Relaxed structures: Ag3BiTe4

In Ag3BiTe4, every Ag atom was replaced by Li, Cu or Au. Each began in the structure of Ag3BiTe4, and the atoms and the lattice relaxed within its symmetry.

Ag3BiTe4 (C2/m), relaxed in HSE06:
{"group": "C2/m", "cell": {"a": 11.723, "b": 8.543, "c": 4.468, "beta": 90.75}, "sites": [["Ag", "2a", 0, 0, 0], ["Ag", "4f", 0.25, 0.25, 0.5], ["Bi", "2b", 0, 0.5, 0], ["Te", "4h", 0, 0.2428, 0.5], ["Te", "4i", 0.2394, 0, 0.8826]]}

Ag3BiTe4 (C2/m), relaxed in HISS:
{"group": "C2/m", "cell": {"a": 11.701, "b": 8.555, "c": 4.469, "beta": 90.86}, "sites": [["Ag", "2a", 0, 0, 0], ["Ag", "4f", 0.25, 0.25, 0.5], ["Bi", "2b", 0, 0.5, 0], ["Te", "4h", 0, 0.2448, 0.5], ["Te", "4i", 0.2399, 0, 0.8797]]}

Li3BiTe4 (Cmmm), unstable to distortion according to a learned potential, relaxed in PBEsol:
{"group": "Cmmm", "cell": {"a": 6.654, "b": 11.901, "c": 5.145}, "sites": [["Bi", "2b", 0, 0.5, 0], ["Li", "2a", 0, 0, 0], ["Li", "4f", 0.25, 0.25, 0.5], ["Te", "4h", 0.2368, 0, 0.5], ["Te", "4i", 0, 0.2412, 0]]}

Li3BiTe4 (started in Cmmm), unstable to distortion according to a learned potential, relaxed in HSE06:
{"group": "C2/m", "cell": {"a": 12.049, "b": 6.687, "c": 5.17, "beta": 90.01}, "sites": [["Bi", "2b", 0, 0.5, 0], ["Li", "2a", 0, 0, 0], ["Li", "4f", 0.25, 0.25, 0.5], ["Te", "4h", 0, 0.2385, 0.5], ["Te", "4i", 0.2436, 0, 0]]}

Li3BiTe4 (Cmmm), unstable to distortion according to a learned potential, relaxed in HISS:
{"group": "Cmmm", "cell": {"a": 6.694, "b": 12.078, "c": 5.16}, "sites": [["Bi", "2b", 0, 0.5, 0], ["Li", "2a", 0, 0, 0], ["Li", "4f", 0.25, 0.25, 0.5], ["Te", "4h", 0.239, 0, 0.5], ["Te", "4i", 0, 0.2447, 0]]}

Cu3BiTe4 (C2/m), unstable to distortion according to a learned potential, relaxed in HSE06:
{"group": "C2/m", "cell": {"a": 11.136, "b": 8.228, "c": 4.386, "beta": 92.4}, "sites": [["Bi", "2b", 0, 0.5, 0], ["Cu", "2a", 0, 0, 0], ["Cu", "4f", 0.25, 0.25, 0.5], ["Te", "4h", 0, 0.2314, 0.5], ["Te", "4i", 0.2316, 0, 0.1519]]}

Cu3BiTe4 (C2/m), unstable to distortion according to a learned potential, relaxed in HISS:
{"group": "C2/m", "cell": {"a": 11.096, "b": 8.236, "c": 4.402, "beta": 92.18}, "sites": [["Bi", "2b", 0, 0.5, 0], ["Cu", "2a", 0, 0, 0], ["Cu", "4f", 0.25, 0.25, 0.5], ["Te", "4h", 0, 0.2341, 0.5], ["Te", "4i", 0.2314, 0, 0.1568]]}

Au3BiTe4 (C2/m), unstable to distortion according to a learned potential, relaxed in HSE06:
{"group": "C2/m", "cell": {"a": 11.518, "b": 8.48, "c": 4.541, "beta": 91.28}, "sites": [["Au", "2a", 0, 0, 0], ["Au", "4f", 0.25, 0.25, 0.5], ["Bi", "2b", 0, 0.5, 0], ["Te", "4h", 0, 0.2429, 0.5], ["Te", "4i", 0.2336, 0, 0.1456]]}

Au3BiTe4 (C2/m), unstable to distortion according to a learned potential, relaxed in HISS:
{"group": "C2/m", "cell": {"a": 11.459, "b": 8.497, "c": 4.553, "beta": 91.26}, "sites": [["Au", "2a", 0, 0, 0], ["Au", "4f", 0.25, 0.25, 0.5], ["Bi", "2b", 0, 0.5, 0], ["Te", "4h", 0, 0.246, 0.5], ["Te", "4i", 0.2331, 0, 0.1509]]}

Au3BiTe4 (C2/m), held on the lattice of Ag3BiTe4, relaxed in HSE06:
{"group": "C2/m", "cell": {"a": 11.727, "b": 8.539, "c": 4.465, "beta": 90.75}, "sites": [["Au", "2a", 0, 0, 0], ["Au", "4f", 0.25, 0.25, 0.5], ["Bi", "2b", 0, 0.5, 0], ["Te", "4h", 0, 0.2407, 0.5], ["Te", "4i", 0.235, 0, 0.8572]]}

Au3BiTe4 (C2/m), held on the lattice of Ag3BiTe4, relaxed in HISS:
{"group": "C2/m", "cell": {"a": 11.704, "b": 8.553, "c": 4.469, "beta": 90.84}, "sites": [["Au", "2a", 0, 0, 0], ["Au", "4f", 0.25, 0.25, 0.5], ["Bi", "2b", 0, 0.5, 0], ["Te", "4h", 0, 0.243, 0.5], ["Te", "4i", 0.2349, 0, 0.8526]]}
